Mn5Cu4As4 (C2/m)

The starting structure is that of Ta5Ni4P4 (I4/m), with Ta replaced by Mn, Ni replaced by Cu, and P replaced by As.

Method
VASP relaxed the atoms and the lattice in PBE, with PBE PAW potentials (Mn_pv, Cu, As), a 520 eV cutoff, Gaussian smearing of 0.1 eV and 7×7×2 k-points along the computed cell's own vectors. The spins are collinear and spin–orbit coupling is left out, so no moment has an orbital part. An atom's moment is the part within a sphere round it, so the atoms' moments needn't add up to the cell's. In a test, such moments on V to Ni lay typically 0.2 to 0.4 μB from measured ordered moments. In a test, a search of spin orders like the one below ended with antiparallel spins for three in four known antiferromagnets, and with parallel ones for seven in eight ferromagnets.

Computing times, on virtual CPUs of a shared Intel Xeon server
Method | k-points | Work | Runs | Total CPU time
PBE (VASP) | 7×7×2 | 1 cell of 26 atoms, relaxed | 13 | 16 h
A total includes any relaxation, mostly from another method's geometry, and further runs for band edges, spin states, other properties or references, whose cells and meshes can differ.

The PBE formation energy is against the pure elements, each relaxed by the same method, and has no fitted corrections. In a test on known compounds, such values lay typically 0.05 eV per atom from measured enthalpies, and over 0.18 in one case of ten. It doesn't show whether the crystal is stable against other compounds.

Results
Net spin moment of the 26-atom cell: PBE gives 0.00 μB
Formation energy: PBE gives −0.023 eV/atom
Volume: PBE gives 14.08 Å³ per atom

In PBE the state given has antiparallel spins that cancel, and no gap or one of under 0.1 eV. Its spins started with sizes of 4 μB on Mn. The cell was doubled to hold this order. The crystal was first relaxed from a start with parallel spins, and two other patterns of signs were then tried at that geometry. The lower lay 16 meV per atom of Mn below the first state, so it was relaxed in its turn and is the one given. The first had parallel spins, with a net moment of 30.54 μB for this cell. An order that wasn't tried may lie lower. The relaxation kept the symmetry of the atoms and their starting spins. Any distortions of under 0.02 Å were then averaged out. The crystal started in the space group I4/m and ended in C2/m. That change may belong to this one state at 0 K, and need not be seen in a sample.

Structure
The crystal is monoclinic (C2/m). Its 26-atom cell in JSON:
{"lattice_angstrom": [[0.0, 0.0, -3.7237], [5.0033, -5.0161, -1.8618], [-9.7966, -9.8222, 0.0]], "species": ["Mn", "Mn", "Mn", "Mn", "Mn", "Mn", "Mn", "Mn", "Mn", "Mn", "Cu", "Cu", "Cu", "Cu", "Cu", "Cu", "Cu", "Cu", "As", "As", "As", "As", "As", "As", "As", "As"], "fractional": [[0.5416, 0.9168, 0.3347], [0.9584, 0.0832, 0.1653], [0.1579, 0.6843, 0.0416], [0.3421, 0.3157, 0.4584], [0.5, 0.0, 0.0], [0.0416, 0.9168, 0.8347], [0.4584, 0.0832, 0.6653], [0.6579, 0.6843, 0.5416], [0.8421, 0.3157, 0.9584], [0.0, 0.0, 0.5], [0.3412, 0.3176, 0.2569], [0.1588, 0.6824, 0.2431], [0.7441, 0.5117, 0.346], [0.7559, 0.4883, 0.154], [0.8412, 0.3176, 0.7569], [0.6588, 0.6824, 0.7431], [0.2441, 0.5117, 0.846], [0.2559, 0.4883, 0.654], [0.5824, 0.8351, 0.1543], [0.9176, 0.1649, 0.3457], [0.3465, 0.3071, 0.0819], [0.1535, 0.6929, 0.4181], [0.0824, 0.8351, 0.6543], [0.4176, 0.1649, 0.8457], [0.8465, 0.3071, 0.5819], [0.6535, 0.6929, 0.9181]]}

Spin moments in μB, in the same order of atoms:
PBE: 3.30 −3.30 −3.23 3.23 −2.74 −3.30 3.30 3.23 −3.23 2.74 −0.01 0.01 0.00 0.00 0.01 −0.01 0.00 0.00 0.03 −0.03 0.06 −0.06 −0.03 0.03 −0.06 0.06